Relaxed structures: VZnGa2

A uniaxial stress strained VZnGa2 along [001]. Positive strain is tensile. The atoms and the rest of the lattice relaxed, so that the only stress is the imposed one.

VZnGa2 (I-4m2), relaxed in r2SCAN (VASP):
{"group": "I-4m2", "cell": {"a": 3.643, "c": 8.596}, "sites": [["Ga", "2b", 0, 0, 0.5], ["Ga", "2c", 0, 0.5, 0.25], ["V", "2a", 0, 0, 0], ["Zn", "2d", 0, 0.5, 0.75]]}

VZnGa2 (I-4m2), relaxed in LDA (GPAW):
{"group": "I-4m2", "cell": {"a": 3.59, "c": 8.474}, "sites": [["Ga", "2b", 0, 0, 0.5], ["Ga", "2c", 0, 0.5, 0.25], ["V", "2a", 0, 0, 0], ["Zn", "2d", 0, 0.5, 0.75]]}

VZnGa2 (I-4m2), relaxed in vdW-DF3-opt2 (Quantum ESPRESSO):
{"group": "I-4m2", "cell": {"a": 3.64, "c": 8.616}, "sites": [["Ga", "2b", 0, 0, 0.5], ["Ga", "2c", 0, 0.5, 0.25], ["V", "2a", 0, 0, 0], ["Zn", "2d", 0, 0.5, 0.75]]}

VZnGa2 (I-4m2), -1.2% uniaxial strain along [001], relaxed in r2SCAN (VASP):
{"group": "I-4m2", "cell": {"a": 3.65, "c": 8.494}, "sites": [["Ga", "2b", 0, 0, 0.5], ["Ga", "2c", 0, 0.5, 0.25], ["V", "2a", 0, 0, 0], ["Zn", "2d", 0, 0.5, 0.75]]}

VZnGa2 (I-4m2), -1.2% uniaxial strain along [001], relaxed in PBEsol (VASP):
{"group": "I-4m2", "cell": {"a": 3.638, "c": 8.441}, "sites": [["Ga", "2b", 0, 0, 0.5], ["Ga", "2c", 0, 0.5, 0.25], ["V", "2a", 0, 0, 0], ["Zn", "2d", 0, 0.5, 0.75]]}

VZnGa2 (I-4m2), -1.2% uniaxial strain along [001], relaxed in LDA (GPAW):
{"group": "I-4m2", "cell": {"a": 3.599, "c": 8.372}, "sites": [["Ga", "2b", 0, 0, 0.5], ["Ga", "2c", 0, 0.5, 0.25], ["V", "2a", 0, 0, 0], ["Zn", "2d", 0, 0.5, 0.75]]}

VZnGa2 (I-4m2), -1.2% uniaxial strain along [001], relaxed in vdW-DF3-opt2 (Quantum ESPRESSO):
{"group": "I-4m2", "cell": {"a": 3.648, "c": 8.513}, "sites": [["Ga", "2b", 0, 0, 0.5], ["Ga", "2c", 0, 0.5, 0.25], ["V", "2a", 0, 0, 0], ["Zn", "2d", 0, 0.5, 0.75]]}

VZnGa2 (I-4m2), +1.2% uniaxial strain along [001], relaxed in r2SCAN (VASP):
{"group": "I-4m2", "cell": {"a": 3.636, "c": 8.7}, "sites": [["Ga", "2b", 0, 0, 0.5], ["Ga", "2c", 0, 0.5, 0.25], ["V", "2a", 0, 0, 0], ["Zn", "2d", 0, 0.5, 0.75]]}

VZnGa2 (I-4m2), +1.2% uniaxial strain along [001], relaxed in PBEsol (VASP):
{"group": "I-4m2", "cell": {"a": 3.623, "c": 8.647}, "sites": [["Ga", "2b", 0, 0, 0.5], ["Ga", "2c", 0, 0.5, 0.25], ["V", "2a", 0, 0, 0], ["Zn", "2d", 0, 0.5, 0.75]]}

VZnGa2 (I-4m2), +1.2% uniaxial strain along [001], relaxed in LDA (GPAW):
{"group": "I-4m2", "cell": {"a": 3.582, "c": 8.576}, "sites": [["Ga", "2b", 0, 0, 0.5], ["Ga", "2c", 0, 0.5, 0.25], ["V", "2a", 0, 0, 0], ["Zn", "2d", 0, 0.5, 0.75]]}

VZnGa2 (I-4m2), +1.2% uniaxial strain along [001], relaxed in vdW-DF3-opt2 (Quantum ESPRESSO):
{"group": "I-4m2", "cell": {"a": 3.633, "c": 8.719}, "sites": [["Ga", "2b", 0, 0, 0.5], ["Ga", "2c", 0, 0.5, 0.25], ["V", "2a", 0, 0, 0], ["Zn", "2d", 0, 0.5, 0.75]]}

VZnGa2 (I-4m2), +2.4% uniaxial strain along [001], relaxed in r2SCAN (VASP):
{"group": "I-4m2", "cell": {"a": 3.63, "c": 8.803}, "sites": [["Ga", "2b", 0, 0, 0.5], ["Ga", "2c", 0, 0.5, 0.25], ["V", "2a", 0, 0, 0], ["Zn", "2d", 0, 0.5, 0.75]]}

VZnGa2 (I-4m2), +2.4% uniaxial strain along [001], relaxed in PBEsol (VASP):
{"group": "I-4m2", "cell": {"a": 3.616, "c": 8.749}, "sites": [["Ga", "2b", 0, 0, 0.5], ["Ga", "2c", 0, 0.5, 0.25], ["V", "2a", 0, 0, 0], ["Zn", "2d", 0, 0.5, 0.75]]}

VZnGa2 (I-4m2), +2.4% uniaxial strain along [001], relaxed in LDA (GPAW):
{"group": "I-4m2", "cell": {"a": 3.576, "c": 8.677}, "sites": [["Ga", "2b", 0, 0, 0.5], ["Ga", "2c", 0, 0.5, 0.25], ["V", "2a", 0, 0, 0], ["Zn", "2d", 0, 0.5, 0.75]]}

VZnGa2 (I-4m2), +2.4% uniaxial strain along [001], relaxed in vdW-DF3-opt2 (Quantum ESPRESSO):
{"group": "I-4m2", "cell": {"a": 3.627, "c": 8.823}, "sites": [["Ga", "2b", 0, 0, 0.5], ["Ga", "2c", 0, 0.5, 0.25], ["V", "2a", 0, 0, 0], ["Zn", "2d", 0, 0.5, 0.75]]}

VZnGa2 (I-4m2), +2.4% uniaxial strain along [001], other dimensions held, relaxed in r2SCAN (VASP):
{"group": "I-4m2", "cell": {"a": 3.643, "c": 8.803}, "sites": [["Ga", "2b", 0, 0, 0.5], ["Ga", "2c", 0, 0.5, 0.25], ["V", "2a", 0, 0, 0], ["Zn", "2d", 0, 0.5, 0.75]]}

VZnGa2 (I-4m2), +2.4% uniaxial strain along [001], other dimensions held, relaxed in PBEsol (VASP):
{"group": "I-4m2", "cell": {"a": 3.63, "c": 8.749}, "sites": [["Ga", "2b", 0, 0, 0.5], ["Ga", "2c", 0, 0.5, 0.25], ["V", "2a", 0, 0, 0], ["Zn", "2d", 0, 0.5, 0.75]]}

VZnGa2 (I-4m2), +2.4% uniaxial strain along [001], other dimensions held, relaxed in LDA (GPAW):
{"group": "I-4m2", "cell": {"a": 3.59, "c": 8.677}, "sites": [["Ga", "2b", 0, 0, 0.5], ["Ga", "2c", 0, 0.5, 0.25], ["V", "2a", 0, 0, 0], ["Zn", "2d", 0, 0.5, 0.75]]}

VZnGa2 (I-4m2), +2.4% uniaxial strain along [001], other dimensions held, relaxed in vdW-DF3-opt2 (Quantum ESPRESSO):
{"group": "I-4m2", "cell": {"a": 3.64, "c": 8.823}, "sites": [["Ga", "2b", 0, 0, 0.5], ["Ga", "2c", 0, 0.5, 0.25], ["V", "2a", 0, 0, 0], ["Zn", "2d", 0, 0.5, 0.75]]}
